La4N2O (R-3m)

The starting structure is a calculated one from the Alexandria database (agm005913540).

Our DFT code relaxed the cell in r2SCAN, with our DFT code's soft PAW datasets, plane waves to 500 eV, Gaussian smearing of 0.1 eV. That geometry also served for the hybrid HSE06 (our DFT code). A copy was also relaxed with PBEsol (our DFT code).

Computing times, on virtual CPUs of a shared AMD EPYC server
Method | k-points | One run
r2SCAN (our DFT code) | 12×12×12 | 78 s on 2 CPUs
r2SCAN (VASP) | 12×12×12 | not given
PBEsol (our DFT code) | 12×12×12 | 86 s on 1 CPU
r2SCAN (our DFT code, second run) | 12×12×12 | 82 s on 1 CPU
HSE06 (our DFT code) | 11×11×11 | 74 s on 16 CPUs
One run is the wall time to compute the 7-atom cell from scratch, at fixed geometry with those k-points, plus any analysis of its bands, orbitals and charges, which differs between methods.

HSE06 tends to make a metal's bands too wide and its moments too large, so a GGA is often nearer to measurement. The density of states is a broadened average over interpolated bands, and can be 20% or more from the value at the Fermi level itself.

The crystal is trigonal (R-3m). Its primitive cell in JSON:
{"lattice_angstrom": [[-3.6712, 0.0, 0.0], [1.8356, -3.1793, 0.0], [1.8356, 1.0598, 12.794]], "species": ["N", "N", "O", "La", "La", "La", "La"], "fractional": [[0.8255, 0.4127, 0.2382], [0.1745, 0.5873, 0.7618], [0.0, 0.0, 0.0], [0.2316, 0.1158, 0.3474], [0.7684, 0.8842, 0.6526], [0.5856, 0.2928, 0.8784], [0.4144, 0.7072, 0.1216]]}

Property | Method and value
Formation energy (eV/atom) | r2SCAN gives −1.779, PBEsol gives −1.684
Volume per atom (Å³) | r2SCAN gives 21.33, PBEsol gives 20.50
Bulk modulus (GPa) | PBEsol gives 67
Density of states at E_F (states/eV per atom) | r2SCAN gives 0.61, HSE06 gives 0.49, PBEsol gives 0.62
Shear modulus (GPa) | PBEsol gives 21
Highest phonon at Γ (cm⁻¹) | PBEsol gives 336

It has no band gap in r2SCAN, and the states at the Fermi level are mainly La d. It has none in HSE06 either.

At 0 K, PBEsol finds no imaginary vibration at the zone centre, though the machine-learned potential MACE-MPA-0 finds almost no stiffness against one strain.